Crystal record: LaNi2Pt2Ga6 (Amm2)

LaNi2Pt2Ga6 was derived from LaPt4Ga6 (P-6m2) by replacing 50% of the Pt by Ni in an ordered pattern.

The geometry is from r2SCAN (our DFT code, 500 eV cutoff) under symmetry constraints. Values from the hybrid HSE06 (our DFT code), PBEsol (our DFT code) and the machine-learned potential SevenNet-0 follow a separate relaxation.

Computing times, on virtual CPUs of a shared AMD EPYC server
Method | k-points | One run
r2SCAN (our DFT code) | 5×5×8 | 2.4 min on 1 CPU
PBEsol (our DFT code) | 5×5×8 | 70 s on 1 CPU
OFR2 (VASP) | 5×5×8 | not given
r2SCAN (our DFT code, second run) | 5×5×8 | 4 min on 6 CPUs
HSE06 (our DFT code) | 5×5×8 | 1.9 min on 8 CPUs
SevenNet-0 | n/a | under 1 s on 1 CPU
One run is the wall time to compute the 11-atom cell from scratch, at fixed geometry with those k-points, plus any analysis of its bands, orbitals and charges, which differs between methods.

r2SCAN: This metal's shear constants change too much with the k-mesh or smearing to give. The properties listed below are for a state with no moment on Ni. HSE06 tends to make a metal's bands too wide and its moments too large, so a GGA is often nearer to measurement. The density of states is a broadened average over interpolated bands, and can be 20% or more from the value at the Fermi level itself.

The crystal is orthorhombic (Amm2). Its primitive cell in extended XYZ format, in Å:
11
Lattice="7.1652 0 0 -3.5826 6.2148 0 0 0 3.9769" pbc="T T T"
Ga 2.172 3.02 0
Ga 4.993 3.02 0
Ga 3.583 0.307 0
Ga -1.439 4.896 1.988
Ga 1.439 4.896 1.988
Ga 0 2.557 1.988
La 3.583 6.205 0
Ni 0 4.127 0
Ni 3.583 3.618 1.988
Pt 4.976 1.286 1.988
Pt 2.189 1.286 1.988

Property | r2SCAN | HSE06 | PBEsol | SevenNet-0
Formation energy (eV/atom) | −0.663 | −0.731 | −0.658 | −0.657
Volume per atom (Å³) | 16.10 | 16.15 | 15.86 | 16.60
Bulk modulus (GPa) | 134 | n/a | 136 | 115
Density of states within 0.4 eV of E_F (states/eV per atom) | 0.36 | 0.30 | 0.39 | n/a
Shear modulus (GPa) | n/a | n/a | 51 | 22
Debye temperature from elasticity (K) | n/a | n/a | 298 | 201

It has no band gap in r2SCAN. It has none in HSE06 either.

At 0 K, PBEsol finds no imaginary vibration at the zone centre.